NaCaClBr2 (Cmcm)

The starting structure is a calculated one from the Alexandria database (agm005014681).

We optimised the atoms and lattice with plane-wave r2SCAN in our DFT code, keeping the symmetry. For comparison we relaxed it with the hybrid HSE06 (our DFT code), PBEsol (our DFT code) and the machine-learned potential PET-OMat-S.

Computing times, on virtual CPUs of a shared Intel Xeon server
Method | k-points | One run
r2SCAN (our DFT code) | 6×6×3 | 2.6 min on 1 CPU
r2SCAN (VASP) | 6×6×3 | not given
PBEsol (our DFT code) | 6×6×3 | 73 s on 1 CPU
r2SCAN+D3(BJ) (our DFT code) | 6×6×3 | 1.7 min on 1 CPU
SCAN+rVV10 (VASP) | 6×6×3 | not given
HSE06 (our DFT code) | 6×6×3 | 1.9 min on 4 CPUs
HSEsol (VASP) | 4×4×2 | not given
PET-OMat-S | n/a | under 1 s on 1 CPU
One run is the wall time to compute the 10-atom cell from scratch, at fixed geometry with those k-points, plus any analysis of its bands, orbitals and charges, which differs between methods.

The formation energy's elemental references include the Br2 molecule.

data_NaCaClBr2
_symmetry_space_group_name_H-M 'Cmcm'
_symmetry_Int_Tables_number 63
_cell_length_a 4.14
_cell_length_b 13.423
_cell_length_c 10.02
_cell_angle_alpha 90
_cell_angle_beta 90
_cell_angle_gamma 90
loop_
_atom_site_label
_atom_site_fract_x
_atom_site_fract_y
_atom_site_fract_z
Na1 0 0.7287 0.25
Cl1 0 0.0857 0.25
Ca1 0 0 0
Br1 0 0.3588 0.065

Na has 6 Br at 3.28 to 3.37 and 2 Cl at 2.82 Å; Ca has 4 Br at 2.88 and 2 Cl at 2.76 Å.

At 0 K, PBEsol finds no imaginary vibration at the zone centre.

Property | r2SCAN | HSE06 | PBEsol | PET-OMat-S
Band gap (eV) | 5.02 | 5.43 | 4.20 | n/a
Formation energy (eV/atom) | −2.289 | −2.131 | −2.054 | −2.089
Volume per atom (Å³) | 27.84 | 28.48 | 27.06 | 28.92
Bulk modulus (GPa) | n/a | n/a | 23 | 19
Harmonic-mean electron mass (m_e) | n/a | n/a | 0.337 | n/a
Harmonic-mean hole mass (m_e) | 1.42 | n/a | 1.27 | n/a
Shear modulus (GPa) | n/a | n/a | 8 | 6
Debye temperature from elasticity (K) | n/a | n/a | 181 | 156
Highest TO phonon at Γ (cm⁻¹) | n/a | n/a | 235 | 224

In r2SCAN the gap is direct; the valence edge is mainly Br p.